Computed properties of Ge2BiSbS5 (R3m)

This crystal was derived from Ge2BiSbTe5 (R3m; itself made from Ge2Bi2Te5 by substitution) by replacing Te by S.

We optimised the atoms and lattice with plane-wave rev-vdW-DF2 in VASP, keeping the symmetry.

Computing times, on virtual CPUs of a shared server
Method | k-points | One run
rev-vdW-DF2 (VASP) | 9×9×9 | 3 min on 8 CPUs
r2SCAN (VASP) | 9×9×9 | 7.9 min on 8 CPUs
One run is the wall time to compute the 9-atom cell from scratch, at fixed geometry with those k-points, plus any analysis of its bands, orbitals and charges, which differs between methods.

The density of states is a broadened average over interpolated bands, and can be 20% or more from the value at the Fermi level itself. The formation energy's elemental references include the S8 molecule.

data_Ge2BiSbS5
_symmetry_space_group_name_H-M 'R3m'
_symmetry_Int_Tables_number 160
_cell_length_a 3.861
_cell_length_b 3.861
_cell_length_c 48.917
_cell_angle_alpha 90
_cell_angle_beta 90
_cell_angle_gamma 120
loop_
_atom_site_label
_atom_site_fract_x
_atom_site_fract_y
_atom_site_fract_z
Ge1 0 0 0.0884
Ge2 0 0 0.4908
Sb1 0 0 0.3108
S1 0 0 0.6055
S2 0 0 0.7992
S3 0 0 0.2005
S4 0 0 0.0069
S5 0 0 0.3974
Bi1 0 0 0.9004

Property | rev-vdW-DF2
Formation energy (eV/atom) | −0.347
Volume per atom (Å³) | 23.39
Density of states at E_F (states/eV per atom) | 0.14

It has no band gap in rev-vdW-DF2.